Relaxed structures: Nb4O5

Biaxial strain was applied to Nb4O5 in the (100) plane. Positive strain is tensile. The atoms and the rest of the lattice relaxed, so that the only stress is the imposed one.

Nb4O5 (P42/nmc), relaxed in r2SCAN (VASP):
{"group": "P4_2/nmc", "origin": 2, "cell": {"a": 6.661, "c": 4.81}, "sites": [["Nb", "8g", 0.0456, 0.25, 0.9555], ["O", "2a", 0.25, 0.75, 0.25], ["O", "8f", 0.0362, 0.5362, 0.75]]}

Nb4O5 (P42/nmc), relaxed in PBEsol (VASP):
{"group": "P4_2/nmc", "origin": 2, "cell": {"a": 6.621, "c": 4.777}, "sites": [["Nb", "8g", 0.0454, 0.25, 0.9538], ["O", "2a", 0.25, 0.75, 0.25], ["O", "8f", 0.0367, 0.5367, 0.75]]}

Nb4O5 (P42/nmc), -1.2% biaxial strain in the (100) plane, relaxed in r2SCAN (VASP):
{"group": "Pmmn", "origin": 2, "cell": {"a": 6.58, "b": 6.734, "c": 4.753}, "sites": [["Nb", "4e", 0.25, 0.5466, 0.5463], ["Nb", "4f", 0.0447, 0.75, 0.0446], ["O", "2a", 0.25, 0.25, 0.7409], ["O", "8g", 0.0371, 0.036, 0.2486]]}

Nb4O5 (P42/nmc), -1.2% biaxial strain in the (100) plane, relaxed in PBEsol (VASP):
{"group": "Pmmn", "origin": 2, "cell": {"a": 6.541, "b": 6.694, "c": 4.72}, "sites": [["Nb", "4e", 0.25, 0.5465, 0.5479], ["Nb", "4f", 0.0443, 0.75, 0.0465], ["O", "2a", 0.25, 0.25, 0.741], ["O", "8g", 0.0377, 0.0364, 0.2484]]}

Nb4O5 (P42/nmc), +1.2% biaxial strain in the (100) plane, relaxed in r2SCAN (VASP):
{"group": "Pmmn", "origin": 2, "cell": {"a": 6.588, "b": 6.74, "c": 4.868}, "sites": [["Nb", "4e", 0.25, 0.5463, 0.5443], ["Nb", "4f", 0.0446, 0.75, 0.0425], ["O", "2a", 0.25, 0.25, 0.7409], ["O", "8g", 0.0364, 0.0352, 0.2487]]}

Nb4O5 (P42/nmc), +1.2% biaxial strain in the (100) plane, relaxed in PBEsol (VASP):
{"group": "Pmmn", "origin": 2, "cell": {"a": 6.549, "b": 6.7, "c": 4.834}, "sites": [["Nb", "4e", 0.25, 0.5463, 0.5458], ["Nb", "4f", 0.0442, 0.75, 0.0444], ["O", "2a", 0.25, 0.25, 0.7415], ["O", "8g", 0.0369, 0.0356, 0.2486]]}

Nb4O5 (P42/nmc), +2.4% biaxial strain in the (100) plane, relaxed in r2SCAN (VASP):
{"group": "Pmmn", "origin": 2, "cell": {"a": 6.516, "b": 6.82, "c": 4.926}, "sites": [["Nb", "4e", 0.25, 0.5466, 0.5443], ["Nb", "4f", 0.0436, 0.75, 0.04], ["O", "2a", 0.25, 0.25, 0.7305], ["O", "8g", 0.0363, 0.0342, 0.2476]]}

Nb4O5 (P42/nmc), +2.4% biaxial strain in the (100) plane, relaxed in PBEsol (VASP):
{"group": "Pmmn", "origin": 2, "cell": {"a": 6.479, "b": 6.779, "c": 4.892}, "sites": [["Nb", "4e", 0.25, 0.5468, 0.5454], ["Nb", "4f", 0.0429, 0.75, 0.0423], ["O", "2a", 0.25, 0.25, 0.7323], ["O", "8g", 0.0368, 0.0345, 0.2473]]}

Nb4O5 (P42/nmc), +2.4% biaxial strain in the (100) plane, other dimensions held, relaxed in r2SCAN (VASP):
{"group": "Pmmn", "origin": 2, "cell": {"a": 6.66, "b": 6.82, "c": 4.926}, "sites": [["Nb", "4e", 0.25, 0.546, 0.5427], ["Nb", "4f", 0.0444, 0.75, 0.0408], ["O", "2a", 0.25, 0.25, 0.7419], ["O", "8g", 0.0347, 0.0339, 0.2489]]}

Nb4O5 (P42/nmc), +2.4% biaxial strain in the (100) plane, other dimensions held, relaxed in PBEsol (VASP):
{"group": "Pmmn", "origin": 2, "cell": {"a": 6.62, "b": 6.779, "c": 4.892}, "sites": [["Nb", "4e", 0.25, 0.546, 0.5441], ["Nb", "4f", 0.0439, 0.75, 0.0427], ["O", "2a", 0.25, 0.25, 0.7427], ["O", "8g", 0.0351, 0.0341, 0.2487]]}
